Monoclinic CaCrGeO5 from first principles

The starting structure is that of CaTiGeO5 (C2/c), with Ti replaced by Cr.

Method
VASP relaxed the atoms and the lattice in PBE+U, with PBE PAW potentials (O, Ca_pv, Cr_pv, Ge_d), a 520 eV cutoff, Gaussian smearing of 0.05 eV, U = 3.7 eV on Cr d and 5×5×4 k-points along the computed cell's own vectors. r2SCAN was run once at that geometry, with no U, from the same starting spins. Its potential for Cr has the 3p shell in the core. The spins are collinear and spin–orbit coupling is left out, so no moment has an orbital part. An atom's moment is the part within a sphere round it, so the atoms' moments needn't add up to the cell's. In a test, such moments on V to Ni lay typically 0.2 to 0.4 μB from measured ordered moments. In a test, a search of spin orders like the one below ended with antiparallel spins for three in four known antiferromagnets, and with parallel ones for seven in eight ferromagnets.

Computing times, on virtual CPUs of a shared server
Method | k-points | Work | Runs | Total CPU time
PBE+U (VASP) | 5×5×4 | 1 cell of 16 atoms, relaxed | 4 | 88 min
r2SCAN (VASP) | 5×5×4 | 1 cell of 16 atoms, fixed geometry | 1 | 41 min
A total includes any relaxation, mostly from another method's geometry, and further runs for band edges, spin states, other properties or references, whose cells and meshes can differ.

The PBE+U formation energy is against the pure elements, each relaxed by the same method but with no U on Cr. It includes the fitted corrections of Wang et al. (2021) that the Materials Project uses: −0.687 eV for each O and −1.999 eV for each Cr. In a test on known compounds, such values lay typically 0.05 eV per atom from measured enthalpies, and over 0.18 in one case of ten. It doesn't show whether the crystal is stable against other compounds.

Structure
The crystal is monoclinic, C2/c (No. 15), with a = 6.726 Å, b = 8.946 Å, c = 7.104 Å, β = 114.5°. These and the sites are of the conventional cell, and the computed one has 16 atoms.

Element | Site | Position | Spin moment in PBE+U (μB) | Spin moment in r2SCAN (μB)
O | 4e | 0, 0.4373, 1/4 | −0.16 | −0.24
O | 8f | 0.3071, 0.4470, 0.0843 | −0.03 | 0.00
O | 8f | 0.1033, 0.7099, 0.1004 | −0.01 | 0.00
Ca | 4e | 0, 0.1753, 1/4 | 0.01 | 0.01
Cr | 4b | 0, 1/2, 0 | 2.20 | 2.19
Ge | 4e | 0, 0.1835, 3/4 | 0.01 | 0.01

Results
Net spin moment of the 16-atom cell: PBE+U gives 4.00 μB, r2SCAN gives 4.00 μB
Formation energy: PBE+U gives −2.487 eV/atom
Volume: PBE+U gives 12.16 Å³ per atom

In PBE+U the state given has parallel spins, and a gap at the computed k-points. Its spins started with sizes of 4 μB on Cr. The crystal was first relaxed from a start with parallel spins, and one other pattern of signs was then tried at that geometry. The first state is the one given. The other had antiparallel spins that cancel, and lay 31 meV per atom of Cr above it. An order that wasn't tried may lie lower. The relaxation kept the symmetry of the atoms and their starting spins. Any distortions of under 0.02 Å were then averaged out.